Relaxed structures: Sc3InGaN5

A uniaxial stress strained Sc3InGaN5 along [001]. Positive strain is tensile. The atoms and the rest of the lattice relaxed, so that the only stress is the imposed one.

Sc3InGaN5 (I4mm), -1% uniaxial strain along [001], relaxed in PBEsol (Quantum ESPRESSO):
{"group": "I4mm", "cell": {"a": 3.171, "c": 22.12}, "sites": [["Ga", "2a", 0, 0, 0.5989], ["In", "2a", 0, 0, 0.7996], ["N", "2a", 0, 0, 0.0993], ["N", "2a", 0, 0, 0.2994], ["N", "2a", 0, 0, 0.5032], ["N", "2a", 0, 0, 0.6931], ["N", "2a", 0, 0, 0.9045], ["Sc", "2a", 0, 0, 0.0041], ["Sc", "2a", 0, 0, 0.195], ["Sc", "2a", 0, 0, 0.4031]]}

Sc3InGaN5 (I4mm), -0.5% uniaxial strain along [001], relaxed in PBEsol (Quantum ESPRESSO):
{"group": "I4mm", "cell": {"a": 3.167, "c": 22.232}, "sites": [["Ga", "2a", 0, 0, 0.5989], ["In", "2a", 0, 0, 0.7996], ["N", "2a", 0, 0, 0.0993], ["N", "2a", 0, 0, 0.2994], ["N", "2a", 0, 0, 0.5031], ["N", "2a", 0, 0, 0.693], ["N", "2a", 0, 0, 0.9046], ["Sc", "2a", 0, 0, 0.0042], ["Sc", "2a", 0, 0, 0.1949], ["Sc", "2a", 0, 0, 0.4031]]}

Sc3InGaN5 (I4mm), +0.5% uniaxial strain along [001], relaxed in PBEsol (Quantum ESPRESSO):
{"group": "I4mm", "cell": {"a": 3.158, "c": 22.455}, "sites": [["Ga", "2a", 0, 0, 0.5989], ["In", "2a", 0, 0, 0.7997], ["N", "2a", 0, 0, 0.0992], ["N", "2a", 0, 0, 0.2994], ["N", "2a", 0, 0, 0.503], ["N", "2a", 0, 0, 0.6929], ["N", "2a", 0, 0, 0.9048], ["Sc", "2a", 0, 0, 0.0042], ["Sc", "2a", 0, 0, 0.1946], ["Sc", "2a", 0, 0, 0.4034]]}

Sc3InGaN5 (I4mm), +1% uniaxial strain along [001], relaxed in PBEsol (Quantum ESPRESSO):
{"group": "I4mm", "cell": {"a": 3.154, "c": 22.567}, "sites": [["Ga", "2a", 0, 0, 0.5989], ["In", "2a", 0, 0, 0.7998], ["N", "2a", 0, 0, 0.0991], ["N", "2a", 0, 0, 0.2993], ["N", "2a", 0, 0, 0.503], ["N", "2a", 0, 0, 0.6928], ["N", "2a", 0, 0, 0.9049], ["Sc", "2a", 0, 0, 0.0043], ["Sc", "2a", 0, 0, 0.1944], ["Sc", "2a", 0, 0, 0.4035]]}

Sc3InGaN5 (I4mm), +1% uniaxial strain along [001], other dimensions held, relaxed in PBEsol (Quantum ESPRESSO):
{"group": "I4mm", "cell": {"a": 3.162, "c": 22.567}, "sites": [["Ga", "2a", 0, 0, 0.5989], ["In", "2a", 0, 0, 0.7998], ["N", "2a", 0, 0, 0.0991], ["N", "2a", 0, 0, 0.2994], ["N", "2a", 0, 0, 0.503], ["N", "2a", 0, 0, 0.6927], ["N", "2a", 0, 0, 0.9049], ["Sc", "2a", 0, 0, 0.0043], ["Sc", "2a", 0, 0, 0.1944], ["Sc", "2a", 0, 0, 0.4035]]}
